Relaxed structures: Co2Pt2Cu

Films of Co2Pt2Cu with (110) faces were cut to different thicknesses. Each has the bulk's composition, and bare surfaces. Indices refer to the conventional cell of the ordered crystal (Imm2). The in-plane lattice was held at the bulk's, and all atoms relaxed.

The (110) surface of Co2Pt2Cu (Imm2), 4.3 Å film, spin-polarized, relaxed in PBEsol:
10
Lattice="4.4589 0 0 -2.2295 6.67 0 0 0 15.1314" pbc="T T F"
Pt 0.635 1.435 6.472
Cu 2.835 2.729 6.487
Pt 0.636 6.553 6.459
Co 0.586 4.022 6.641
Co -1.604 5.271 6.627
Co -0.853 4.022 8.49
Co 1.336 5.271 8.504
Cu 1.356 2.729 8.645
Pt 3.556 1.435 8.66
Pt -0.904 6.553 8.673

The (110) surface of Co2Pt2Cu (Imm2), 4.3 Å film, spin-polarized, relaxed in r2SCAN:
10
Lattice="4.5189 0 0 -2.2595 6.7038 0 0 0 15.1314" pbc="T T F"
Pt 0.634 1.467 6.47
Cu 2.867 2.714 6.456
Pt 0.637 6.585 6.457
Co -1.637 5.327 6.597
Co 0.62 4.019 6.663
Co -0.891 4.019 8.469
Co 1.366 5.327 8.534
Pt 3.613 1.467 8.661
Cu 1.381 2.714 8.676
Pt -0.909 6.585 8.675

The (110) surface of Co2Pt2Cu (Imm2), 6.4 Å film, spin-polarized, relaxed in PBEsol:
15
Lattice="4.4589 0 0 -2.2295 6.67 0 0 0 17.2628" pbc="T T F"
Pt 0.607 1.435 6.439
Cu 2.809 2.752 6.485
Pt 0.615 6.552 6.472
Co 0.561 4.043 6.647
Co -1.631 5.241 6.641
Pt 3.537 1.476 8.631
Cu 1.308 2.728 8.631
Co -0.922 4.028 8.631
Co 1.308 5.191 8.631
Pt -0.922 6.561 8.631
Co 2.054 4.043 10.616
Co -0.212 5.241 10.622
Pt 2.009 1.435 10.824
Cu -0.193 2.752 10.778
Pt 2.001 6.552 10.79

The (110) surface of Co2Pt2Cu (Imm2), 6.4 Å film, spin-polarized, relaxed in r2SCAN:
15
Lattice="4.5189 0 0 -2.2595 6.7038 0 0 0 17.2628" pbc="T T F"
Pt 0.558 1.463 6.416
Cu 2.794 2.74 6.476
Pt 0.581 6.583 6.459
Co 0.529 4.046 6.597
Co -1.699 5.277 6.634
Pt 3.585 1.509 8.631
Cu 1.325 2.727 8.631
Co -0.934 4.037 8.631
Co 1.325 5.231 8.631
Pt -0.934 6.612 8.631
Co -0.17 5.277 10.629
Co 2.122 4.046 10.665
Pt 2.093 1.463 10.847
Cu -0.143 2.74 10.787
Pt 2.07 6.583 10.804

The (110) surface of Co2Pt2Cu (Imm2), 8.5 Å film, spin-polarized, relaxed in PBEsol:
20
Lattice="4.4589 0 0 -2.2295 6.67 0 0 0 19.3943" pbc="T T F"
Pt 0.587 1.433 6.438
Cu 2.786 2.75 6.479
Pt 0.59 6.554 6.471
Co 0.528 4.041 6.665
Co -1.659 5.233 6.658
Pt 3.522 1.474 8.615
Cu 1.302 2.756 8.633
Co -0.923 4.032 8.624
Co 1.3 5.198 8.628
Pt -0.927 6.547 8.643
Pt 1.977 1.474 10.779
Cu -0.262 2.756 10.761
Co 1.963 4.032 10.771
Co -0.259 5.198 10.766
Pt 1.967 6.547 10.751
Co 0.513 4.041 12.73
Co 2.699 5.233 12.737
Cu 2.713 2.75 12.916
Pt 0.451 6.554 12.923
Pt 0.453 1.433 12.956

The (110) surface of Co2Pt2Cu (Imm2), 8.5 Å film, spin-polarized, relaxed in r2SCAN:
20
Lattice="4.5189 0 0 -2.2595 6.7038 0 0 0 19.3943" pbc="T T F"
Pt 0.531 1.466 6.403
Pt 0.551 6.589 6.448
Cu 2.757 2.748 6.462
Co 0.474 4.05 6.587
Co -1.72 5.29 6.635
Pt 3.545 1.499 8.605
Cu 1.284 2.745 8.617
Co -0.986 4.028 8.628
Co 1.288 5.223 8.621
Pt -0.957 6.585 8.643
Pt 2.028 1.499 10.789
Cu -0.23 2.745 10.777
Co 2.04 4.028 10.766
Co -0.234 5.223 10.773
Pt 2.011 6.585 10.751
Co 0.58 4.05 12.807
Co -1.744 5.29 12.76
Cu 2.816 2.748 12.932
Pt 0.503 6.589 12.947
Pt 0.523 1.466 12.991
